Relaxed structures: CrSi

Films of CrSi with (11-20) faces were cut to different thicknesses. Each has the bulk's composition, and bare surfaces. The in-plane lattice was held at the bulk's, and all atoms relaxed.

The (11-20) surface of CrSi (P63/mmc), 4.2 Å film, spin-polarized, relaxed in PBE (Quantum ESPRESSO):
8
Lattice="4.6566 0 0 0 7.1875 0 0 0 15.0766" pbc="T T F"
Si 2.617 1.288 6.328
Si 0.289 5.899 6.328
Cr 0.289 0.998 6.812
Cr 2.617 6.189 6.812
Cr 2.617 2.595 8.264
Cr 0.289 4.592 8.264
Si 0.289 2.305 8.749
Si 2.617 4.882 8.749

The (11-20) surface of CrSi (P63/mmc), 6.2 Å film, relaxed in PBE (Quantum ESPRESSO) (doubtful):
12
Lattice="4.6566 0 0 0 7.1875 0 0 0 17.1532" pbc="T T F"
Si 2.617 1.287 6.352
Si 0.289 5.901 6.352
Cr 0.289 0.775 7.621
Cr 2.617 6.412 7.621
Cr 2.617 1.793 8.577
Si 0.289 3.036 8.577
Si 2.617 4.151 8.577
Cr 0.289 5.394 8.577
Cr 0.289 0.775 9.532
Cr 2.617 6.412 9.532
Si 2.617 1.287 10.801
Si 0.289 5.901 10.801

The (11-20) surface of CrSi (P63/mmc), 8.3 Å film, spin-polarized, relaxed in PBE (Quantum ESPRESSO):
16
Lattice="4.6566 0 0 0 7.1875 0 0 0 19.2299" pbc="T T F"
Si 2.617 1.326 6.47
Si 0.289 5.861 6.47
Cr 0.289 0.933 7.106
Cr 2.617 6.254 7.106
Si 0.289 2.837 8.526
Si 2.617 4.35 8.526
Cr 2.617 1.999 8.686
Cr 0.289 5.189 8.686
Cr 0.289 1.595 10.544
Cr 2.617 5.593 10.544
Si 2.617 0.756 10.704
Si 0.289 6.431 10.704
Cr 2.617 2.661 12.124
Cr 0.289 4.527 12.124
Si 0.289 2.267 12.759
Si 2.617 4.92 12.759
